Tetragonal Mn2Co4SiGe from first principles

This crystal was modelled from MnCo2Si (Fm-3m) by replacing 50% of the Si by Ge in an ordered pattern.

How was it computed?
r2SCAN: meta-GGA DFT (VASP), gave the structure
MACE-MPA-0: machine-learned potential, relaxed for itself
MVS: meta-GGA DFT (VASP), at the r2SCAN geometry

Computing times, on virtual CPUs of a shared AMD EPYC server
Method | k-points | One run
r2SCAN (VASP) | 10×10×7 | not given
MVS (VASP) | 10×10×7 | not given
MACE-MPA-0 | n/a | under 1 s on 1 CPU
PBEsol+DMFT (w2dynamics) | 12×12×8 | 19 min on 8 CPUs
One run is the wall time to compute the 8-atom cell from scratch, at fixed geometry with those k-points, plus any analysis of its bands, orbitals and charges, which differs between methods. DMFT's k-points and times are for primitive cells, which can have fewer atoms, and one run covers its bands and all the iterations of its loop.

The formation energy's elemental references include antiferromagnetic fcc Mn. MVS is the meta-GGA “made very simple”, a forerunner of SCAN. The density of states is a broadened average over interpolated bands, and can be 20% or more from the value at the Fermi level itself. The spins were started parallel, and another order may lie lower.

Where are the atoms?
The crystal is tetragonal, P4/mmm (No. 123), with a = 3.982 Å, c = 5.645 Å. Its sites are Ge 1b (0, 0, 1/2); Si 1c (1/2, 1/2, 0); Mn 1a (0, 0, 0), 1d (1/2, 1/2, 1/2); Co 4i (0, 1/2, 0.244).

What does the calculation predict?
Property | Method and value
Formation energy (eV/atom) | r2SCAN gives −0.415, MACE-MPA-0 gives −0.354
Spin moment per atom (μB) | r2SCAN gives 1.25, MVS gives 1.28
Volume per atom (Å³) | r2SCAN gives 11.19, MACE-MPA-0 gives 11.41
Bulk modulus (GPa) | MACE-MPA-0 gives 194
Density of states at E_F (states/eV per atom) | r2SCAN gives 0.29, MVS gives 0.44

It has no band gap in r2SCAN, and the states at the Fermi level are mainly Co d and Mn d. Dynamical mean-field theory (PBEsol+DMFT in w2dynamics; U = 7.3 eV and J = 0.88 eV on Co d; U = 6 eV and J = 0.76 eV on Mn d) describes the paramagnet at 600 K. Such results depend on U and J. The paramagnet is a bad metal, in which d electrons of Mn scatter too strongly to form quasiparticles, so it has no mass enhancement. It has unscreened d moments of up to 3.4 μB.

What is known of its stability?
At 0 K, MACE-MPA-0 finds no imaginary vibration in a supercell of 64 atoms.